Rb3KO2 (P-4m2)

The starting structure is a calculated one from the Open Quantum Materials Database.

Method
r2SCAN: meta-GGA DFT (VASP), gave the structure
HSE06: hybrid DFT (VASP), relaxed for itself
PBEsol: plane-wave DFT (VASP), relaxed for itself
PET-OMat-S: machine-learned potential, relaxed for itself

Computing times, on virtual CPUs of a shared Intel Xeon server
Method | k-points | One run
r2SCAN (VASP) | 6×6×4 | 2 min on 1 CPU
PBEsol (VASP) | 6×6×4 | 52 s on 1 CPU
SCAN (VASP) | 6×6×4 | 3.1 min on 1 CPU
TASK (VASP) | 6×6×4 | 1.8 min on 1 CPU
PBE0-1/3 (VASP) | 4×4×3 | 3.9 min on 16 CPUs
HSE06 (VASP) | 4×4×3 | 2.9 min on 16 CPUs
PET-OMat-S | n/a | under 1 s on 1 CPU
One run is the wall time to compute the 6-atom cell from scratch, at fixed geometry with those k-points, plus any analysis of its bands, orbitals and charges, which differs between methods. Semilocal runs correct the energies, forces and stresses of PBE0-1/3 (VASP) and HSE06 (VASP) for a coarse k-mesh, and a single run's time leaves them out.

The HSE06 k-mesh is coarse, which can put its gap about 0.05 eV off.

Structure
The crystal is tetragonal (P-4m2). Its primitive cell in extended XYZ format, in Å:
6
Lattice="4.7165 0 0 0 4.7165 0 0 0 6.6693" pbc="T T T"
O 0 2.358 1.704
O 2.358 0 4.965
K 0 0 3.335
Rb 0 0 0
Rb 2.358 2.358 0
Rb 2.358 2.358 3.335

Properties
Property | r2SCAN | HSE06 | PBEsol | PET-OMat-S
Band gap (eV) | 1.83 | 2.67 | 1.47 | n/a
Formation energy (eV/atom) | −1.110 | −0.905 | −1.010 | n/a
Volume per atom (Å³) | 24.73 | 25.07 | 24.18 | 26.08
Mean static permittivity | n/a | n/a | 10.2 | n/a
Bulk modulus (GPa) | n/a | n/a | 28 | 26
Harmonic-mean electron mass (m_e) | 0.375 | 0.378 | 0.349 | n/a
Harmonic-mean hole mass (m_e) | 3.32 | 3.28 | 3.04 | n/a

In r2SCAN the gap is indirect; the valence edge is mainly O p; the conduction edge is mainly Rb s and O s. PBE0-1/3 typically makes a semiconductor's gap 1.1 eV too wide. The hybrid PBE0-1/3 in the program VASP disagrees on the band gap, giving 4.11 eV. TASK in the program VASP disagrees on the band gap, giving 3.99 eV. TASK in the program GPAW has no result, as it didn't converge within the allowed steps.

Stability
At 0 K, r2SCAN finds no imaginary vibration at the zone centre.